Crystal record: SrMn2Ge2O8 (P1)

The starting structure is that of BaAl2Si2O8 (P-3), with Al replaced by Mn, Si replaced by Ge, and Ba replaced by Sr.

Method
VASP relaxed the atoms and the lattice in PBE+U, with PBE PAW potentials (O, Mn_pv, Ge_d, Sr_sv), a 520 eV cutoff, Gaussian smearing of 0.05 eV, U = 3.9 eV on Mn d and 5×5×3 k-points along the computed cell's own vectors. r2SCAN was run once at that geometry, with no U, from the same starting spins. The spins are collinear and spin–orbit coupling is left out, so no moment has an orbital part. An atom's moment is the part within a sphere round it, so the atoms' moments needn't add up to the cell's. In a test, such moments on V to Ni lay typically 0.2 to 0.4 μB from measured ordered moments. In a test, a search of spin orders like the one below ended with antiparallel spins for three in four known antiferromagnets, and with parallel ones for seven in eight ferromagnets.

Computing times, on virtual CPUs of a shared server
Method | k-points | Work | Runs | Total CPU time
PBE+U (VASP) | 5×5×3 | 1 cell of 13 atoms, relaxed | 29 | 6.8 h
r2SCAN (VASP) | 5×5×3 | 1 cell of 13 atoms, fixed geometry | 1 | 30 min
A total includes any relaxation, mostly from another method's geometry, and further runs for band edges, spin states, other properties or references, whose cells and meshes can differ.

The PBE+U formation energy is against the pure elements, each relaxed by the same method but with no U on Mn. It includes the fitted corrections of Wang et al. (2021) that the Materials Project uses: −0.687 eV for each O and −1.668 eV for each Mn. In a test on known compounds, such values lay typically 0.05 eV per atom from measured enthalpies, and over 0.18 in one case of ten. It doesn't show whether the crystal is stable against other compounds.

Structure
The crystal is triclinic, P1 (No. 1), with a = 5.222 Å, b = 5.279 Å, c = 7.955 Å, α = 83.6°, β = 89.2°, γ = 60.6°. These and the sites are of the conventional cell, and the computed one has 13 atoms.

Element | Site | Position | Spin moment in PBE+U (μB) | Spin moment in r2SCAN (μB)
O | 1a | 0.8202, 0.6377, 0.5413 | −0.03 | 0.00
O | 1a | 0.4470, 0.3929, 0.4641 | −0.03 | 0.00
O | 1a | 0.6404, 0.9560, 0.2136 | 0.00 | 0.02
O | 1a | 0.4219, 0.5781, 0.1525 | −0.05 | −0.02
O | 1a | 0.0309, 0.2969, 0.2471 | 0.05 | 0.08
O | 1a | 0.2983, 0.0304, 0.7459 | 0.06 | 0.08
O | 1a | 0.5511, 0.4108, 0.7954 | −0.01 | 0.02
O | 1a | 0.9546, 0.6205, 0.8526 | −0.04 | −0.02
Mn | 1a | 0.6457, 0.6080, 0.3346 | 3.87 | 3.72
Mn | 1a | 0.2212, 0.4538, 0.6681 | 3.86 | 3.73
Ge | 1a | 0.6239, 0.7039, 0.7384 | 0.02 | 0.02
Ge | 1a | 0.3607, 0.2984, 0.2666 | 0.02 | 0.02
Sr | 1a | 0.9769, 0.0385, 0.0014 | 0.00 | 0.00

Results
Net spin moment of the 13-atom cell: PBE+U gives 8.00 μB, r2SCAN gives 8.00 μB
Formation energy: PBE+U gives −2.268 eV/atom
Volume: PBE+U gives 14.58 Å³ per atom

In PBE+U the state given has parallel spins, and a gap at the computed k-points. Its spins started with sizes of 5 μB on Mn. The crystal was first relaxed from a start with parallel spins, and two other patterns of signs were then tried at that geometry. The first state was taken further. The nearest other had antiparallel spins that cancel, and lay 4 meV per atom of Mn above it. So small a difference leaves the true order open. While the symmetry was kept, the lowest of these states had partly filled d levels and no gap. So it was relaxed again with no symmetry, which lets the d orbitals fill otherwise. That lowered it by 130 meV per atom, and gave the structure and values here. The orders weren't compared again. Any distortions of under 0.02 Å were then averaged out. The crystal started in the space group P-3 and ended in P1. That change may belong to this one state at 0 K, and need not be seen in a sample.